Relaxed structures: CsAlO2

In CsAlO2, one Al atom in 8 was replaced by Zn, Sn or Hg. All runs used one cell of 32 atoms, in which the atoms and the lattice relaxed.

Zn substituting for Al in CsAlO2 (Fd-3m), 1 in 8, spin-polarized, relaxed in PBE (VASP):
32
Lattice="-5.8442 -0.0013 -5.8535 0.005 -8.262 -0.0069 -5.8247 0.0084 5.834" pbc="T T T"
O -6.171 -1.284 -4.424
Cs -5.899 -6.175 -3.042
O -4.41 -3.101 -2.984
Al -8.83 -4.145 -2.862
Al -5.902 -2.132 -2.9
Cs -3.018 -0.02 -2.85
O -7.322 -3.2 -2.714
O -5.805 -0.97 -1.55
O -8.863 -5.262 -1.471
O -2.983 -5.069 -1.462
Al -5.718 -8.24 -0.076
Cs -11.524 -4.047 -0.073
O -4.21 -7.292 -0.035
O -7.076 -7.086 -0.026
Al -8.653 -6.24 0.009
Al -2.899 -6.077 0.006
Cs -5.812 -4.188 -0.016
Cs -2.856 -2.138 0.006
Cs -8.632 -1.967 0.001
O -9.864 -7.52 0.109
O -1.302 -6.813 0.093
O -5.759 -1.123 1.296
O -8.759 -5.193 1.446
O -3.062 -5.059 1.466
O -7.309 -3.113 2.778
Al -5.868 -2.069 2.806
Cs -2.971 -8.255 2.864
Al -8.777 -4.116 2.865
Cs -5.923 -6.234 2.966
O -4.398 -3.058 3.02
O -6.044 -0.891 4.104
Zn -5.827 0.001 5.825

Sn substituting for Al in CsAlO2 (Fd-3m), 1 in 8, spin-polarized, relaxed in PBE (VASP):
32
Lattice="-5.8007 0.0409 -5.756 -0.0165 -8.3559 0.0744 -5.9521 -0.0643 5.9074" pbc="T T T"
Sn -5.767 -8.307 -5.481
O -6.357 -1.507 -4.299
O -4.409 -3.133 -2.903
Cs -3.039 -8.206 -2.658
Cs -6.003 -6.027 -2.66
Al -8.859 -4.111 -2.657
Al -5.917 -2.197 -2.709
O -7.336 -3.22 -2.392
O -3.064 -5.114 -1.366
O -5.758 -0.981 -1.409
O -8.897 -5.214 -1.266
O -9.891 -7.594 -0.191
Cs -2.996 -2.267 -0.063
O -1.409 -6.924 0.013
Al -5.784 -8.324 0.142
O -7.126 -7.145 0.133
Al -8.701 -6.305 0.119
Al -2.986 -6.107 0.119
Cs -11.607 -4.147 0.148
O -4.289 -7.334 0.183
Cs -8.632 -2.017 0.164
Cs -5.906 -4.237 0.322
O -5.896 -1.066 1.498
O -8.927 -5.392 1.638
O -3.054 -5.066 1.563
Cs -2.967 -0.124 2.838
O -7.419 -3.235 2.889
Al -8.908 -4.248 3.013
Al -6.002 -2.117 2.963
Cs -5.91 -6.421 3.107
O -4.49 -3.071 3.102
O -6.263 -1.069 4.377

Hg substituting for Al in CsAlO2 (Fd-3m), 1 in 8, spin-polarized, relaxed in PBE (VASP):
32
Lattice="-5.8615 0.0066 -5.859 0.0078 -8.3345 0.0016 -5.9096 0.0044 5.9071" pbc="T T T"
Hg -5.874 -0.013 -5.809
Cs -5.784 -4.193 -5.699
O -5.966 -0.612 -3.723
O -4.419 -3.042 -3.061
O -7.353 -3.053 -2.933
Cs -5.97 -6.243 -2.758
Al -5.883 -2.067 -2.719
O -3.259 -5.09 -1.516
O -8.663 -5.094 -1.446
O -5.836 -1.285 -1.1
O -9.807 -7.523 -0.468
O -1.427 -6.738 -0.383
Al -8.669 -6.232 -0.067
Cs -2.96 -2.244 -0.142
Al -3.041 -6.102 -0.047
Cs -8.795 -2.015 -0.043
O -4.293 -7.377 0.07
O -7.122 -7.138 0.08
Cs -5.935 -4.165 0.103
Al -5.808 -0.015 0.173
O -2.993 -5.131 1.448
O -9.026 -5.338 1.452
O -5.928 -0.933 1.712
O -7.401 -3.327 2.664
Al -8.956 -4.199 2.839
Cs -3.012 -0.105 2.752
Al -2.935 -4.117 2.924
O -4.443 -3.16 2.897
Al -5.981 -2.25 2.931
Cs -8.804 -8.232 2.958
Cs -5.791 -6.179 3.045
O -6.276 -1.694 4.58
